Relaxed structures: Mg4IrPtAl2

Hydrostatic pressure was applied to Mg4IrPtAl2. The atoms and the lattice relaxed at each pressure.

Mg4IrPtAl2 (P-6m2), relaxed in WC (GPAW):
{"group": "P-6m2", "cell": {"a": 4.334, "c": 8.633}, "sites": [["Al", "1e", "2/3", "1/3", 0], ["Al", "1f", "2/3", "1/3", 0.5], ["Ir", "1a", 0, 0, 0], ["Mg", "2g", 0, 0, 0.3268], ["Mg", "2h", "1/3", "2/3", 0.1677], ["Pt", "1d", "1/3", "2/3", 0.5]]}

Mg4IrPtAl2 (P-6m2), relaxed in LAK (VASP):
{"group": "P-6m2", "cell": {"a": 4.337, "c": 8.679}, "sites": [["Al", "1e", "2/3", "1/3", 0], ["Al", "1f", "2/3", "1/3", 0.5], ["Ir", "1a", 0, 0, 0], ["Mg", "2g", 0, 0, 0.3279], ["Mg", "2h", "1/3", "2/3", 0.1665], ["Pt", "1d", "1/3", "2/3", 0.5]]}

Mg4IrPtAl2 (P-6m2), at 2 GPa, relaxed in r2SCAN (VASP):
{"group": "P-6m2", "cell": {"a": 4.302, "c": 8.577}, "sites": [["Al", "1e", "2/3", "1/3", 0], ["Al", "1f", "2/3", "1/3", 0.5], ["Ir", "1a", 0, 0, 0], ["Mg", "2g", 0, 0, 0.3276], ["Mg", "2h", "1/3", "2/3", 0.1674], ["Pt", "1d", "1/3", "2/3", 0.5]]}

Mg4IrPtAl2 (P-6m2), at 2 GPa, relaxed in PBEsol (VASP):
{"group": "P-6m2", "cell": {"a": 4.304, "c": 8.538}, "sites": [["Al", "1e", "2/3", "1/3", 0], ["Al", "1f", "2/3", "1/3", 0.5], ["Ir", "1a", 0, 0, 0], ["Mg", "2g", 0, 0, 0.3268], ["Mg", "2h", "1/3", "2/3", 0.1683], ["Pt", "1d", "1/3", "2/3", 0.5]]}

Mg4IrPtAl2 (P-6m2), at 2 GPa, relaxed in WC (GPAW):
{"group": "P-6m2", "cell": {"a": 4.313, "c": 8.542}, "sites": [["Al", "1e", "2/3", "1/3", 0], ["Al", "1f", "2/3", "1/3", 0.5], ["Ir", "1a", 0, 0, 0], ["Mg", "2g", 0, 0, 0.3267], ["Mg", "2h", "1/3", "2/3", 0.1682], ["Pt", "1d", "1/3", "2/3", 0.5]]}

Mg4IrPtAl2 (P-6m2), at 4 GPa, relaxed in r2SCAN (VASP):
{"group": "P-6m2", "cell": {"a": 4.283, "c": 8.497}, "sites": [["Al", "1e", "2/3", "1/3", 0], ["Al", "1f", "2/3", "1/3", 0.5], ["Ir", "1a", 0, 0, 0], ["Mg", "2g", 0, 0, 0.3274], ["Mg", "2h", "1/3", "2/3", 0.1679], ["Pt", "1d", "1/3", "2/3", 0.5]]}

Mg4IrPtAl2 (P-6m2), at 4 GPa, relaxed in PBEsol (VASP):
{"group": "P-6m2", "cell": {"a": 4.284, "c": 8.459}, "sites": [["Al", "1e", "2/3", "1/3", 0], ["Al", "1f", "2/3", "1/3", 0.5], ["Ir", "1a", 0, 0, 0], ["Mg", "2g", 0, 0, 0.3267], ["Mg", "2h", "1/3", "2/3", 0.1688], ["Pt", "1d", "1/3", "2/3", 0.5]]}

Mg4IrPtAl2 (P-6m2), at 4 GPa, relaxed in WC (GPAW):
{"group": "P-6m2", "cell": {"a": 4.293, "c": 8.462}, "sites": [["Al", "1e", "2/3", "1/3", 0], ["Al", "1f", "2/3", "1/3", 0.5], ["Ir", "1a", 0, 0, 0], ["Mg", "2g", 0, 0, 0.3266], ["Mg", "2h", "1/3", "2/3", 0.1687], ["Pt", "1d", "1/3", "2/3", 0.5]]}

Mg4IrPtAl2 (P-6m2), at 6 GPa, relaxed in r2SCAN (VASP):
{"group": "P-6m2", "cell": {"a": 4.266, "c": 8.424}, "sites": [["Al", "1e", "2/3", "1/3", 0], ["Al", "1f", "2/3", "1/3", 0.5], ["Ir", "1a", 0, 0, 0], ["Mg", "2g", 0, 0, 0.3273], ["Mg", "2h", "1/3", "2/3", 0.1684], ["Pt", "1d", "1/3", "2/3", 0.5]]}

Mg4IrPtAl2 (P-6m2), at 6 GPa, relaxed in PBEsol (VASP):
{"group": "P-6m2", "cell": {"a": 4.266, "c": 8.386}, "sites": [["Al", "1e", "2/3", "1/3", 0], ["Al", "1f", "2/3", "1/3", 0.5], ["Ir", "1a", 0, 0, 0], ["Mg", "2g", 0, 0, 0.3266], ["Mg", "2h", "1/3", "2/3", 0.1691], ["Pt", "1d", "1/3", "2/3", 0.5]]}

Mg4IrPtAl2 (P-6m2), at 6 GPa, relaxed in WC (GPAW):
{"group": "P-6m2", "cell": {"a": 4.275, "c": 8.388}, "sites": [["Al", "1e", "2/3", "1/3", 0], ["Al", "1f", "2/3", "1/3", 0.5], ["Ir", "1a", 0, 0, 0], ["Mg", "2g", 0, 0, 0.3265], ["Mg", "2h", "1/3", "2/3", 0.169], ["Pt", "1d", "1/3", "2/3", 0.5]]}

Mg4IrPtAl2 (P-6m2), at 6 GPa, relaxed in LAK (VASP):
{"group": "P-6m2", "cell": {"a": 4.279, "c": 8.426}, "sites": [["Al", "1e", "2/3", "1/3", 0], ["Al", "1f", "2/3", "1/3", 0.5], ["Ir", "1a", 0, 0, 0], ["Mg", "2g", 0, 0, 0.3274], ["Mg", "2h", "1/3", "2/3", 0.1681], ["Pt", "1d", "1/3", "2/3", 0.5]]}

Mg4IrPtAl2 (P-6m2), at 6 GPa, relaxed in HSE06 (VASP):
{"group": "P-6m2", "cell": {"a": 4.277, "c": 8.376}, "sites": [["Al", "1e", "2/3", "1/3", 0], ["Al", "1f", "2/3", "1/3", 0.5], ["Ir", "1a", 0, 0, 0], ["Mg", "2g", 0, 0, 0.3282], ["Mg", "2h", "1/3", "2/3", 0.17], ["Pt", "1d", "1/3", "2/3", 0.5]]}
